Relaxed structures: SiGe

The amount of Al in strained SiGe was varied, by putting it in place of one Si atom in cells of 72, 48 and 32 atoms. In each cell the atoms and the lattice normal to the strained plane relaxed.

SiGe (P-6m2), under +0.8% of biaxial strain in the (0001) plane, relaxed in r2SCAN:
{"group": "P-6m2", "cell": {"a": 3.938, "c": 6.442}, "sites": [["Ge", "2h", "1/3", "2/3", 0.1917], ["Si", "2g", 0, 0, 0.3161]]}

Al substituting for Si in SiGe (P-6m2), under +0.8% of biaxial strain in the (0001) plane, 2.78% Al, relaxed in r2SCAN:
{"group": "P3m1", "cell": {"a": 11.814, "c": 12.908}, "sites": [["Al", "1a", 0, 0, 0.1587], ["Ge", "3d", 0.1106, 0.5553, 0.0959], ["Ge", "3d", 0.1108, 0.5554, 0.4038], ["Ge", "3d", 0.1109, 0.2217, 0.4067], ["Ge", "3d", 0.1111, 0.5555, 0.9048], ["Ge", "3d", 0.1112, 0.5556, 0.5953], ["Ge", "3d", 0.1116, 0.2232, 0.5974], ["Ge", "3d", 0.1121, 0.2241, 0.9039], ["Ge", "3d", 0.1128, 0.2255, 0.0936], ["Ge", "3d", 0.4436, 0.2218, 0.096], ["Ge", "3d", 0.4442, 0.2221, 0.4035], ["Ge", "3d", 0.4443, 0.2222, 0.9047], ["Ge", "3d", 0.4445, 0.2222, 0.5951], ["Si", "1a", 0, 0, 0.3461], ["Si", "1a", 0, 0, 0.6591], ["Si", "1a", 0, 0, 0.8427], ["Si", "1b", "1/3", "2/3", 0.1581], ["Si", "1b", "1/3", "2/3", 0.3416], ["Si", "1b", "1/3", "2/3", 0.6581], ["Si", "1b", "1/3", "2/3", 0.8419], ["Si", "1c", "2/3", "1/3", 0.1579], ["Si", "1c", "2/3", "1/3", 0.3413], ["Si", "1c", "2/3", "1/3", 0.6578], ["Si", "1c", "2/3", "1/3", 0.8418], ["Si", "6e", 0.0006, 0.3329, 0.3415], ["Si", "6e", 0.0016, 0.3339, 0.1578], ["Si", "6e", 0.3339, 0.0002, 0.8413], ["Si", "6e", 0.3341, 0.0003, 0.6582]]}

Al substituting for Si in SiGe (P-6m2), under +0.8% of biaxial strain in the (0001) plane, 4.17% Al, relaxed in r2SCAN:
{"group": "R3", "cell": {"a": 13.642, "c": 19.367}, "sites": [["Al", "3a", 0, 0, 0.1052], ["Ge", "9b", 0.0001, 0.1697, 0.0627], ["Ge", "9b", 0.0003, 0.1684, 0.936], ["Ge", "9b", 0.0004, 0.6679, 0.0638], ["Ge", "9b", 0.0005, 0.6671, 0.936], ["Ge", "9b", 0.0008, 0.1669, 0.398], ["Ge", "9b", 0.1661, 0.0009, 0.7306], ["Ge", "9b", 0.1662, 0, 0.2709], ["Ge", "9b", 0.1668, 0.0003, 0.6029], ["Si", "3a", 0, 0, 0.2305], ["Si", "3a", 0, 0, 0.4388], ["Si", "3a", 0, 0, 0.5612], ["Si", "3a", 0, 0, 0.7728], ["Si", "3a", 0, 0, 0.8953], ["Si", "9b", 0.0002, 0.5002, 0.2276], ["Si", "9b", 0.0007, 0.5001, 0.8947], ["Si", "9b", 0.0007, 0.4992, 0.4378], ["Si", "9b", 0.1656, 0.334, 0.1054], ["Si", "9b", 0.1659, 0.8325, 0.4387], ["Si", "9b", 0.1667, 0.3342, 0.8937]]}

Al substituting for Si in SiGe (P-6m2), under +0.8% of biaxial strain in the (0001) plane, 6.25% Al, relaxed in r2SCAN:
32
Lattice="5.9083 -3.4112 -6.4751 -5.906 3.4098 -6.4723 3.9393 6.8203 -6.4737" pbc="T T T"
Si 3.924 4.547 -15.009
Ge 1.97 5.689 -14.148
Ge 7.89 2.233 -11.743
Ge 0.042 2.282 -11.742
Ge 3.965 2.28 -11.716
Ge -1.961 5.658 -11.714
Ge 1.956 5.682 -11.688
Si 5.929 1.143 -10.904
Si 1.988 1.161 -10.904
Si 0.005 4.525 -10.902
Si 3.936 4.563 -10.905
Si -1.981 7.929 -10.903
Si 3.938 -2.273 -8.514
Si -1.97 1.137 -8.472
Si 5.919 1.147 -8.537
Si 1.962 1.15 -8.536
Si -3.93 4.535 -8.534
Si -0.003 4.532 -8.536
Si 3.952 4.547 -8.535
Ge 1.948 -1.125 -7.724
Ge 5.931 -1.127 -7.722
Ge -3.934 2.271 -7.674
Ge -0.005 2.271 -7.674
Ge 3.941 2.269 -7.714
Ge -1.964 5.684 -7.713
Ge 1.972 5.658 -7.72
Ge 1.933 -1.116 -5.27
Ge -3.954 2.283 -5.21
Ge -0.006 2.287 -5.214
Al 3.939 -2.274 -4.425
Si -1.975 1.14 -4.41
Si 1.953 1.132 -4.432
